Tetragonal CrRh6Ag from first principles

This crystal was modelled from CrRh6Pt (P4/mmm) by replacing Pt by Ag.

How was it computed?
Structure relaxed by PBEsol in our DFT code. Relaxed separately: the machine-learned potential SevenNet-l3i5, r2SCAN (our DFT code) and MS-PBEl (VASP).

Computing times, on virtual CPUs of a shared AMD EPYC server
Method | k-points | One run
PBEsol (our DFT code) | 10×10×5 | 78 s on 1 CPU
r2SCAN (our DFT code) | 10×10×5 | 68 s on 1 CPU
MS-PBEl (VASP) | 10×10×5 | not given
SevenNet-l3i5 | n/a | under 1 s on 1 CPU
PBEsol+DMFT (w2dynamics) | 12×12×6 | not given
One run is the wall time to compute the 8-atom cell from scratch, at fixed geometry with those k-points, plus any analysis of its bands, orbitals and charges, which differs between methods. DMFT's k-points and times are for primitive cells, which can have fewer atoms, and one run covers its bands and all the iterations of its loop.

MS-PBEl is a meta-GGA “made simple”, meant for molecules on metals. The density of states is a broadened average over interpolated bands, and can be 20% or more from the value at the Fermi level itself. Bulk CrRh6Ag was computed with parallel spins. At its relaxed geometry under PBEsol, the lower of two antiparallel starts ends within 15 meV per magnetic atom, so the true order is left open.

Where are the atoms?
The crystal is tetragonal (P4/mmm). Its primitive cell in JSON:
{"lattice_angstrom": [[3.7812, 0.0, 0.0], [0.0, 3.7812, 0.0], [0.0, 0.0, 7.5999]], "species": ["Cr", "Rh", "Rh", "Rh", "Rh", "Rh", "Rh", "Ag"], "fractional": [[0.0, 0.0, 0.0], [0.5, 0.5, 0.0], [0.5, 0.5, 0.5], [0.0, 0.5, 0.2358], [0.0, 0.5, 0.7642], [0.5, 0.0, 0.2358], [0.5, 0.0, 0.7642], [0.0, 0.0, 0.5]]}

What is known of its stability?
At 0 K, PBEsol finds no imaginary vibration at the zone centre. In PBEsol it is unstable against its elements.

What does the calculation predict?
Property | PBEsol | SevenNet-l3i5 | r2SCAN | MS-PBEl
Formation energy (eV/atom) | 0.045 | 0.014 | 0.039 | 0.053
Spin moment per atom (μB) | 0.06 | n/a | 0.11 | 0.13
Volume per atom (Å³) | 13.58 | 14.50 | 13.99 | 13.88
Bulk modulus (GPa) | 257 | 260 | 225 | n/a
Density of states at E_F (states/eV per atom) | 1.06 | n/a | 0.98 | 0.99
Shear modulus (GPa) | 134 | 71 | 116 | n/a

It has no band gap in PBEsol, and the states at the Fermi level are mainly Rh d. Dynamical mean-field theory (PBEsol+DMFT in w2dynamics; U = 4.5 eV and J = 0.7 eV on Cr d; U = 4.5 eV and J = 0.67 eV on Rh d) describes the paramagnet at 600 K. Such results depend on U and J. The paramagnet is a Fermi liquid. It has a mass enhancement of 1.4 and unscreened d moments of up to 0.8 μB.